Relaxed structures: B6P

One point defect at a time was put into B6P: B vacancy (next to 5 B and 1 P); B vacancy (next to 6 B); P vacancy. The perfect cell has 28 atoms. Its lattice was held, and the atoms relaxed.

A neutral B vacancy (next to 5 B and 1 P) in B6P (R-3m), 28-atom cell, spin-polarized, relaxed in PBE (VASP):
27
Lattice="-5.9926 0 0 -2.9963 5.1898 0 2.9963 1.7299 -7.9018" pbc="T T T"
B -2.98 3.338 -7.564
B -4.581 6.104 -7.551
B -1.384 6.102 -7.564
P -2.981 5.181 -7.046
B -3.918 2.262 -6.476
B -2.056 2.267 -6.509
B -5.987 5.837 -6.509
B 0.89 2.946 -5.355
B -0.964 2.928 -5.338
B -0.021 4.561 -5.338
P -3.009 5.197 -4.801
B -0.057 1.845 -4.306
B -4.622 4.317 -4.306
B -1.41 4.274 -4.276
B -1.438 2.656 -3.628
B -6.016 5.107 -3.628
P -3.047 1.759 -3.053
B -0.056 2.3 -2.609
B -6.885 3.975 -2.552
B -5.016 4.088 -2.609
B 0.038 1.057 -1.4
B -3.893 4.628 -1.4
B -2.014 4.623 -1.373
P -2.972 1.716 -0.838
B -4.573 0.796 -0.328
B -1.379 0.796 -0.324
B -2.976 3.562 -0.328
